Relaxed structures: La2STeH2

In La2STeH2, a fraction x of the Te atoms was replaced by Se. Every composition used one cell of 12 atoms with 2 of these sites, and the atoms and the lattice relaxed.

La2STeH2 (started in P-3m1), relaxed in optPBE-vdW (VASP):
{"group": "C2/m", "cell": {"a": 7.216, "b": 4.166, "c": 8.262, "beta": 90.0}, "sites": [["H", "4i", 0.1666, 0.5, 0.2692], ["La", "4i", 0.1668, 0.5, 0.7262], ["S", "2c", 0, 0, 0.5], ["Te", "2a", 0, 0, 0]]}

La4S2TeSeH4 (C2/m), relaxed in optPBE-vdW (VASP):
{"group": "C2/m", "cell": {"a": 17.675, "b": 4.135, "c": 7.174, "beta": 113.86}, "sites": [["H", "4i", 0.1317, 0, 0.7984], ["H", "4i", 0.1327, 0.5, 0.3006], ["La", "4i", 0.1315, 0.5, 0.9698], ["La", "4i", 0.1354, 0, 0.4653], ["S", "4i", 0.2498, 0, 0.2478], ["Se", "2a", 0, 0, 0], ["Te", "2d", 0, 0.5, 0.5]]}

La2SSeH2 (P-3m1), relaxed in optPBE-vdW (VASP):
{"group": "P-3m1", "cell": {"a": 4.105, "c": 7.889}, "sites": [["H", "2d", "1/3", "2/3", 0.2584], ["La", "2d", "1/3", "2/3", 0.7408], ["S", "1b", 0, 0, 0.5], ["Se", "1a", 0, 0, 0]]}
